Relaxed structures: Al2SiO5

In Al2SiO5, one Al atom in 8 (5-fold site) was replaced by Zn or Sn. All runs used one cell of 32 atoms, in which the atoms and the lattice relaxed.

Al2SiO5 (Pnnm), relaxed in TPSS (VASP):
{"group": "Pnnm", "cell": {"a": 7.83, "b": 7.945, "c": 5.598}, "sites": [["Al", "4e", 0, 0, 0.2422], ["Al", "4g", 0.13, 0.6386, 0], ["O", "4g", 0.0758, 0.8627, 0.5], ["O", "4g", 0.076, 0.8624, 0], ["O", "4g", 0.1023, 0.4006, 0], ["O", "8h", 0.2298, 0.133, 0.24], ["Si", "4g", 0.245, 0.2513, 0]]}

Zn substituting for Al (5-fold site) in Al2SiO5 (Pnnm), 1 in 8, spin-polarized, relaxed in PBE (VASP):
32
Lattice="0 0 5.655 7.9461 0.0019 0 0.0021 8.0025 0" pbc="T T T"
O 7.321 1.091 0
Si 1.963 2.004 0
O 3.334 2.938 0
Al 6.865 2.896 0
O 0.742 3.103 0
O 7.044 4.776 0
Zn 1.027 5.098 0
O 4.571 5.106 0
Si 5.971 6.001 0
O 0.585 6.982 0
O 1.846 1.076 1.359
O 6.115 6.943 1.351
Al 7.935 8 1.392
O 5.802 2.902 1.471
Al 3.922 4.042 1.467
O 2.266 5.065 1.522
O 4.796 0.791 2.828
Al 2.958 1.118 2.828
O 7.33 1.078 2.828
Si 5.915 1.983 2.828
O 3.402 2.898 2.828
O 4.634 5.099 2.828
Si 2.063 6.028 2.828
O 0.636 6.903 2.828
Al 5.011 6.896 2.828
O 3.181 7.225 2.828
O 2.266 5.065 4.133
O 5.802 2.902 4.184
Al 3.922 4.042 4.188
O 1.846 1.076 4.296
O 6.115 6.943 4.304
Al 7.935 8 4.263

Sn substituting for Al (5-fold site) in Al2SiO5 (Pnnm), 1 in 8, spin-polarized, relaxed in PBE (VASP):
32
Lattice="0 0 5.659 8.2298 0.1761 0 0.1784 8.172 0" pbc="T T T"
O 7.424 1.196 0
Si 2.197 2.124 0
O 0.787 3.011 0
Al 7.156 3.002 0
O 3.454 3.267 0
O 7.304 4.913 0
Sn 1.213 5.152 0
O 4.828 5.338 0
Si 6.258 6.154 0
O 0.666 7.176 0
O 6.457 7.128 1.349
O 2.212 1.253 1.354
Al 8.105 8.243 1.372
O 6.038 3.056 1.463
Al 4.234 4.242 1.477
O 2.579 5.357 1.564
O 5.004 0.882 2.83
O 7.487 1.176 2.83
Al 3.189 1.297 2.83
Si 6.07 2.134 2.83
O 3.734 3.094 2.83
O 4.961 5.317 2.83
Si 2.332 6.377 2.83
O 0.827 7.125 2.83
Al 5.302 7.115 2.83
O 3.496 7.509 2.83
O 2.579 5.357 4.095
O 6.038 3.056 4.196
Al 4.234 4.242 4.182
O 2.212 1.253 4.305
O 6.457 7.128 4.31
Al 8.105 8.243 4.287

Sn substituting for Al (5-fold site) in Al2SiO5 (Pnnm), 1 in 8, spin-polarized, relaxed in TPSS (VASP):
32
Lattice="0 0 5.6429 8.1573 0.1629 0 0.1647 8.1229 0" pbc="T T T"
O 7.358 1.189 0
Si 2.15 2.092 0
O 0.767 3 0
Al 7.079 2.987 0
O 3.414 3.217 0
O 7.229 4.877 0
Sn 1.2 5.125 0
O 4.773 5.303 0
Si 6.199 6.124 0
O 0.676 7.146 0
O 6.404 7.089 1.347
O 2.14 1.219 1.355
Al 8.061 8.208 1.369
O 5.962 3.04 1.457
Al 4.2 4.198 1.47
O 2.561 5.307 1.556
O 4.955 0.867 2.821
O 7.432 1.185 2.821
Al 3.139 1.265 2.821
Si 6.008 2.119 2.821
O 3.685 3.054 2.821
O 4.914 5.274 2.821
Si 2.308 6.317 2.821
O 0.814 7.077 2.821
Al 5.263 7.066 2.821
O 3.459 7.453 2.821
O 2.561 5.307 4.087
O 5.962 3.04 4.186
Al 4.2 4.198 4.173
O 2.14 1.219 4.288
O 6.404 7.089 4.296
Al 8.061 8.208 4.274
